Relaxed structures: Na2Be2O3

Films of Na2Be2O3 with (001) faces were cut to different thicknesses. Each has the bulk's composition, and bare surfaces. Indices refer to the conventional cell of the ordered crystal (P21/c). The in-plane lattice was held at the bulk's, and all atoms relaxed.

Na2Be2O3 (P21/c), relaxed in r2SCAN+D3(BJ):
{"group": "P2_1/c", "cell": {"a": 4.865, "b": 5.182, "c": 5.293, "beta": 113.08}, "sites": [["Be", "4e", 0.3317, 0.602, 0.5711], ["Na", "4e", 0.188, 0.1241, 0.4278], ["O", "2a", 0, 0, 0], ["O", "4e", 0.4114, 0.6475, 0.292]]}

The (001) surface of Na2Be2O3 (P21/c), 4.9 Å film, relaxed in r2SCAN:
14
Lattice="5.2127 0 0 0 4.8917 0 0 0 17.4763" pbc="T T F"
Na 0.487 0.553 6.698
O 3.542 1.559 6.88
Be 2.442 2.483 7.414
O 2.238 3.995 7.379
Na 4.938 3.062 7.797
Be 3.041 0.41 7.859
O 1.556 1.638 8.437
O 4.162 0.095 9.039
Be 0.435 1.324 9.617
Na 2.332 3.563 9.68
O 4.845 2.63 10.097
Be 5.048 4.142 10.062
O 0.936 0.174 10.596
Na 3.093 1.18 10.778

The (001) surface of Na2Be2O3 (P21/c), 4.9 Å film, relaxed in PBEsol:
14
Lattice="5.2192 0 0 0 4.909 0 0 0 17.4763" pbc="T T F"
Na 0.479 0.561 6.685
O 3.554 1.569 6.871
Be 2.453 2.497 7.406
O 2.244 4.012 7.389
Na 4.942 3.079 7.795
Be 3.018 0.438 7.875
O 1.577 1.618 8.428
O 4.186 0.122 9.049
Be 0.409 1.301 9.602
Na 2.333 3.57 9.681
O 4.853 2.636 10.088
Be 5.062 4.152 10.07
O 0.944 0.171 10.605
Na 3.089 1.179 10.791

The (001) surface of Na2Be2O3 (P21/c), 4.9 Å film, relaxed in r2SCAN+D3(BJ):
14
Lattice="5.1823 0 0 0 4.8652 0 0 0 17.4763" pbc="T T F"
Na 0.47 0.561 6.681
O 3.534 1.564 6.876
Be 2.433 2.481 7.408
O 2.209 3.985 7.387
Na 4.931 3.066 7.797
Be 2.996 0.438 7.876
O 1.565 1.612 8.433
O 4.156 0.113 9.044
Be 0.405 1.286 9.6
Na 2.339 3.523 9.68
O 4.8 2.605 10.089
Be 5.025 4.108 10.069
O 0.943 0.16 10.6
Na 3.061 1.163 10.795

The (001) surface of Na2Be2O3 (P21/c), 7.4 Å film, relaxed in r2SCAN:
21
Lattice="5.2127 0 0 0 4.8917 0 0 0 19.927" pbc="T T F"
Na 0.699 0.628 6.666
O 3.734 1.59 6.833
Be 2.654 2.483 7.449
O 2.475 3.993 7.405
Be 3.256 0.453 7.84
Na 5.068 3.193 7.792
O 1.815 1.547 8.471
O 4.429 0.259 8.997
Be 0.502 1.345 9.574
Na 1.97 3.917 9.6
O 0 2.786 9.963
Na 3.243 1.656 10.327
Be 4.711 4.228 10.353
O 0.784 0.422 10.93
O 3.397 4.026 11.456
Be 1.956 0.228 12.087
Na 0.145 2.379 12.135
O 2.737 1.58 12.522
Be 2.558 3.089 12.478
O 1.479 3.982 13.094
Na 4.514 0.052 13.261

The (001) surface of Na2Be2O3 (P21/c), 7.4 Å film, relaxed in PBEsol:
21
Lattice="5.2192 0 0 0 4.909 0 0 0 19.927" pbc="T T F"
Na 0.692 0.64 6.657
O 3.735 1.596 6.825
Be 2.654 2.493 7.443
O 2.477 4.008 7.403
Be 3.247 0.462 7.843
Na 5.055 3.209 7.792
O 1.819 1.544 8.466
O 4.435 0.265 8.997
Be 0.499 1.346 9.569
Na 1.97 3.929 9.6
O 0 2.796 9.963
Na 3.249 1.664 10.327
Be 4.72 4.246 10.358
O 0.784 0.419 10.93
O 3.401 4.049 11.461
Be 1.972 0.222 12.084
Na 0.164 2.383 12.135
O 2.742 1.584 12.524
Be 2.565 3.099 12.484
O 1.484 3.997 13.102
Na 4.527 0.043 13.27

The (001) surface of Na2Be2O3 (P21/c), 7.4 Å film, relaxed in r2SCAN+D3(BJ):
21
Lattice="5.1823 0 0 0 4.8652 0 0 0 19.927" pbc="T T F"
Na 0.69 0.635 6.655
O 3.722 1.593 6.833
Be 2.641 2.482 7.444
O 2.438 3.984 7.397
Be 3.224 0.465 7.846
Na 5.058 3.19 7.797
O 1.811 1.54 8.469
O 4.396 0.259 9.001
Be 0.496 1.335 9.571
Na 1.968 3.893 9.597
O 0 2.771 9.963
Na 3.214 1.65 10.33
Be 4.686 4.208 10.356
O 0.787 0.418 10.926
O 3.371 4.002 11.458
Be 1.959 0.212 12.081
Na 0.124 2.352 12.13
O 2.744 1.559 12.53
Be 2.542 3.061 12.483
O 1.461 3.95 13.094
Na 4.493 0.042 13.272

The (001) surface of Na2Be2O3 (P21/c), 9.8 Å film, relaxed in r2SCAN:
28
Lattice="5.2127 0 0 0 4.8917 0 0 0 22.3777" pbc="T T F"
Na 0.6 0.608 6.692
O 3.62 1.581 6.828
O 2.384 3.985 7.413
Be 2.55 2.473 7.457
Be 3.172 0.439 7.834
Na 4.971 3.159 7.797
O 1.711 1.548 8.491
O 4.359 0.254 8.971
Be 0.392 1.32 9.596
Na 1.86 3.909 9.593
O 5.076 2.762 9.977
Na 3.146 1.706 10.309
Be 4.573 4.23 10.329
O 0.682 0.335 10.96
O 3.288 4.185 11.417
Be 1.967 0.29 12.049
Na 0.54 2.814 12.069
O 2.469 1.758 12.401
Na 4.466 0.61 12.785
Be 2.998 3.2 12.782
O 1.753 4.266 13.407
O 4.317 2.972 13.887
Be 0.566 4.081 14.544
Na 2.365 1.361 14.581
Be 5.156 2.047 14.92
O 4.99 0.535 14.964
O 1.014 2.939 15.549
Na 3.206 3.912 15.685

The (001) surface of Na2Be2O3 (P21/c), 9.8 Å film, relaxed in PBEsol:
28
Lattice="5.2192 0 0 0 4.909 0 0 0 22.3777" pbc="T T F"
Na 0.594 0.629 6.678
O 3.626 1.595 6.817
Be 2.553 2.491 7.447
O 2.386 4.007 7.407
Be 3.16 0.459 7.837
Na 4.96 3.186 7.792
O 1.722 1.547 8.482
O 4.363 0.269 8.973
Be 0.394 1.329 9.589
Na 1.865 3.938 9.588
O 5.095 2.782 9.969
Na 3.158 1.731 10.31
Be 4.585 4.253 10.33
O 0.683 0.344 10.958
O 3.293 4.191 11.419
Be 1.976 0.283 12.047
Na 0.548 2.805 12.068
O 2.485 1.754 12.408
Na 4.474 0.597 12.79
Be 3.003 3.207 12.789
O 1.753 4.267 13.405
O 4.332 2.989 13.896
Be 0.551 4.076 14.541
Na 2.35 1.35 14.586
Be 5.163 2.045 14.93
O 4.995 0.529 14.971
O 1.016 2.941 15.56
Na 3.203 3.907 15.7

The (001) surface of Na2Be2O3 (P21/c), 9.8 Å film, relaxed in r2SCAN+D3(BJ):
28
Lattice="5.1823 0 0 0 4.8652 0 0 0 22.3777" pbc="T T F"
Na 0.585 0.618 6.687
O 3.607 1.587 6.831
O 2.342 3.978 7.412
Be 2.537 2.474 7.456
Be 3.133 0.457 7.846
Na 4.96 3.161 7.803
O 1.713 1.539 8.495
O 4.326 0.257 8.976
Be 0.39 1.311 9.593
Na 1.863 3.887 9.598
O 5.052 2.749 9.974
Na 3.128 1.702 10.318
Be 4.551 4.211 10.331
O 0.681 0.335 10.958
O 3.272 4.16 11.42
Be 1.959 0.284 12.046
Na 0.537 2.794 12.06
O 2.46 1.746 12.404
Na 4.454 0.608 12.779
Be 2.982 3.184 12.785
O 1.735 4.238 13.402
O 4.305 2.957 13.882
Be 0.541 4.039 14.532
Na 2.368 1.334 14.575
Be 5.128 2.021 14.921
O 4.933 0.518 14.966
O 1.016 2.909 15.546
Na 3.176 3.877 15.691

The (001) surface of Na2Be2O3 (P21/c), 12.3 Å film, relaxed in r2SCAN:
35
Lattice="5.2127 0 0 0 4.8917 0 0 0 24.8284" pbc="T T F"
Na 0.714 0.593 6.695
O 3.72 1.567 6.831
O 2.497 3.972 7.417
Be 2.651 2.458 7.465
Be 3.29 0.42 7.832
Na 5.069 3.139 7.804
O 1.801 1.546 8.495
O 4.467 0.245 8.974
Be 0.489 1.312 9.604
Na 1.948 3.908 9.591
O 5.166 2.752 9.986
Na 3.233 1.688 10.306
Be 4.668 4.222 10.337
O 0.783 0.331 10.973
O 3.373 4.184 11.406
Be 2.076 0.262 12.069
Na 0.652 2.793 12.066
O 2.606 1.734 12.414
Na 4.56 0.674 12.763
Be 3.136 3.205 12.759
O 1.839 4.175 13.423
O 4.43 3.136 13.855
Na 1.98 1.779 14.523
Be 0.544 4.137 14.492
O 0.047 0.715 14.842
Be 4.724 2.155 15.224
Na 3.264 4.451 15.238
O 0.745 3.222 15.855
O 3.411 1.921 16.333
Na 0.143 0.328 17.024
Be 1.923 3.047 16.997
Be 2.562 1.009 17.363
O 2.716 4.386 17.411
O 1.492 1.901 17.997
Na 4.498 2.874 18.133

The (001) surface of Na2Be2O3 (P21/c), 12.3 Å film, relaxed in PBEsol:
35
Lattice="5.2192 0 0 0 4.909 0 0 0 24.8284" pbc="T T F"
Na 0.694 0.633 6.676
O 3.723 1.598 6.818
Be 2.649 2.494 7.45
O 2.487 4.011 7.407
Be 3.262 0.461 7.836
Na 5.055 3.189 7.793
O 1.814 1.553 8.482
O 4.463 0.273 8.973
Be 0.486 1.333 9.592
Na 1.953 3.948 9.584
O 5.184 2.785 9.971
Na 3.242 1.728 10.305
Be 4.678 4.258 10.334
O 0.78 0.348 10.968
O 3.378 4.198 11.408
Be 2.081 0.265 12.064
Na 0.655 2.805 12.057
O 2.61 1.74 12.414
Na 4.564 0.675 12.771
Be 3.139 3.215 12.764
O 1.841 4.19 13.421
O 4.439 3.131 13.861
Na 1.977 1.751 14.523
Be 0.541 4.131 14.494
O 0.035 0.695 14.857
Be 4.733 2.146 15.237
Na 3.266 4.44 15.245
O 0.756 3.206 15.855
O 3.405 1.926 16.346
Na 0.164 0.291 17.035
Be 1.957 3.018 16.993
Be 2.57 0.985 17.379
O 2.732 4.377 17.421
O 1.497 1.881 18.01
Na 4.525 2.846 18.153

The (001) surface of Na2Be2O3 (P21/c), 12.3 Å film, relaxed in r2SCAN+D3(BJ):
35
Lattice="5.1823 0 0 0 4.8652 0 0 0 24.8284" pbc="T T F"
Na 0.688 0.607 6.699
O 3.705 1.577 6.839
O 2.448 3.969 7.421
Be 2.635 2.465 7.466
Na 5.056 3.147 7.814
Be 3.24 0.445 7.851
O 1.808 1.535 8.504
O 4.432 0.25 8.982
Be 0.486 1.305 9.605
Na 1.949 3.887 9.601
O 5.143 2.742 9.987
Na 3.216 1.688 10.318
Be 4.644 4.206 10.342
O 0.778 0.331 10.976
O 3.356 4.16 11.409
Be 2.065 0.259 12.067
Na 0.644 2.777 12.063
O 2.591 1.724 12.414
Na 4.538 0.671 12.766
Be 3.118 3.189 12.761
O 1.826 4.154 13.42
O 4.405 3.117 13.852
Na 1.966 1.76 14.51
Be 0.538 4.108 14.487
O 0.039 0.706 14.842
Be 4.696 2.143 15.223
Na 3.233 4.427 15.227
O 0.75 3.198 15.847
O 3.375 1.914 16.324
Na 0.126 0.301 17.014
Be 1.942 3.004 16.977
Be 2.547 0.984 17.362
O 2.735 4.345 17.408
O 1.477 1.871 17.989
Na 4.495 2.842 18.129
